Crystal record: TiVC (I-4m2)

The starting structure is that of Ti2N (I4_1/amd), with half of the Ti replaced by V and N replaced by C in one ordered arrangement.

How was it computed?
The geometry is from r2SCAN (our DFT code, 500 eV cutoff) under symmetry constraints. Single-point runs followed with the hybrid HSE06 (our DFT code). Values from PBEsol (our DFT code) follow a separate relaxation.

Computing times, on virtual CPUs of a shared Intel Xeon server
Method | k-points | One run
r2SCAN (our DFT code) | 12×12×12 | 1.9 min on 1 CPU
r2SCAN (VASP) | 12×12×12 | not given
PBEsol (our DFT code) | 12×12×12 | 80 s on 1 CPU
rMS-RPBEl (VASP) | 12×12×12 | not given
r2SCAN+rVV10 (our DFT code) | 12×12×12 | 84 s on 1 CPU
HSE06 (our DFT code) | 11×11×11 | 93 s on 8 CPUs
One run is the wall time to compute the 6-atom cell from scratch, at fixed geometry with those k-points, plus any analysis of its bands, orbitals and charges, which differs between methods.

The formation energy's elemental references include diamond-cubic C. HSE06 tends to make a metal's bands too wide and its moments too large, so a GGA is often nearer to measurement. The density of states is a broadened average over interpolated bands, and can be 20% or more from the value at the Fermi level itself.

Where are the atoms?
The crystal is tetragonal (I-4m2). Its primitive cell in POSCAR format:
TiVC
1.0
-2.063 2.063 4.3063
2.063 -2.063 4.3063
2.063 2.063 -4.3063
C Ti V
2 2 2
Direct
0.75 0.25 0.5
0 0 0
0.9886 0.4886 0.5
0.5114 0.0114 0.5
0.2309 0.2309 0
0.7691 0.7691 0

What is known of its stability?
At 0 K, PBEsol finds no imaginary vibration at the zone centre, though the machine-learned potential MACE-MPA-0 finds it unstable, with imaginary vibration in a supercell of 48 atoms (down to 46i cm⁻¹).

What does the calculation predict?
Property | r2SCAN | HSE06 | PBEsol
Formation energy (eV/atom) | −0.609 | n/a | −0.551
Volume per atom (Å³) | 12.22 | n/a | 11.96
Bulk modulus (GPa) | n/a | n/a | 190
Density of states at E_F (states/eV per atom) | 0.54 | 0.35 | 0.57
Shear modulus (GPa) | n/a | n/a | 95

It has no band gap in r2SCAN, and the states at the Fermi level are mainly V d and Ti d. It has none in HSE06 either. The machine-learned potential MACE-MPA-0 disagrees on the shear modulus, giving 67 GPa.